Relaxed structures: CrFeCo2

One point defect at a time was put into CrFeCo2: Cr vacancy; Fe vacancy. The perfect cell has 32 atoms. Its lattice was held, and the atoms relaxed.

CrFeCo2 (P4/mmm), spin-polarized, relaxed in r2SCAN (doubtful):
{"group": "P4/mmm", "cell": {"a": 3.567, "c": 3.585}, "sites": [["Co", "2e", 0, 0.5, 0.5], ["Cr", "1a", 0, 0, 0], ["Fe", "1c", 0.5, 0.5, 0]]}

CrFeCo2 (P4/mmm), spin-polarized, relaxed in PBEsol (doubtful):
{"group": "P4/mmm", "cell": {"a": 3.472, "c": 3.458}, "sites": [["Co", "2e", 0, 0.5, 0.5], ["Cr", "1a", 0, 0, 0], ["Fe", "1c", 0.5, 0.5, 0]]}

A neutral Cr vacancy in CrFeCo2 (P4/mmm), 32-atom cell, spin-polarized, relaxed in r2SCAN (doubtful):
{"group": "I4/mmm", "cell": {"a": 7.135, "c": 14.34}, "sites": [["Co", "16n", 0, 0.2407, 0.1275], ["Co", "16n", 0, 0.2568, 0.378], ["Cr", "2b", 0, 0, 0.5], ["Cr", "4c", 0, 0.5, 0], ["Cr", "4d", 0, 0.5, 0.25], ["Cr", "4e", 0, 0, 0.2587], ["Fe", "8f", 0.25, 0.25, 0.25], ["Fe", "8h", 0.2252, 0.2252, 0]]}

A neutral Cr vacancy in CrFeCo2 (P4/mmm), 32-atom cell, spin-polarized, relaxed in PBEsol (doubtful):
{"group": "I4/mmm", "cell": {"a": 6.943, "c": 13.83}, "sites": [["Co", "16n", 0, 0.2492, 0.3755], ["Co", "16n", 0, 0.2499, 0.1259], ["Cr", "2b", 0, 0, 0.5], ["Cr", "4c", 0, 0.5, 0], ["Cr", "4d", 0, 0.5, 0.25], ["Cr", "4e", 0, 0, 0.2492], ["Fe", "8f", 0.25, 0.25, 0.25], ["Fe", "8h", 0.2448, 0.2448, 0]]}

A neutral Fe vacancy in CrFeCo2 (P4/mmm), 32-atom cell, spin-polarized, relaxed in r2SCAN (doubtful):
{"group": "I4/mmm", "cell": {"a": 7.135, "c": 14.34}, "sites": [["Co", "16n", 0, 0.2505, 0.1332], ["Co", "16n", 0, 0.2543, 0.3812], ["Cr", "8f", 0.25, 0.25, 0.25], ["Cr", "8h", 0.2015, 0.2015, 0], ["Fe", "2b", 0, 0, 0.5], ["Fe", "4c", 0, 0.5, 0], ["Fe", "4d", 0, 0.5, 0.25], ["Fe", "4e", 0, 0, 0.2565]]}

A neutral Fe vacancy in CrFeCo2 (P4/mmm), 32-atom cell, spin-polarized, relaxed in PBEsol (doubtful):
{"group": "I4/mmm", "cell": {"a": 6.943, "c": 13.83}, "sites": [["Co", "16n", 0, 0.2496, 0.3748], ["Co", "16n", 0, 0.2498, 0.1241], ["Cr", "8f", 0.25, 0.25, 0.25], ["Cr", "8h", 0.2401, 0.2401, 0.5], ["Fe", "2a", 0, 0, 0], ["Fe", "4c", 0, 0.5, 0], ["Fe", "4d", 0, 0.5, 0.25], ["Fe", "4e", 0, 0, 0.2507]]}
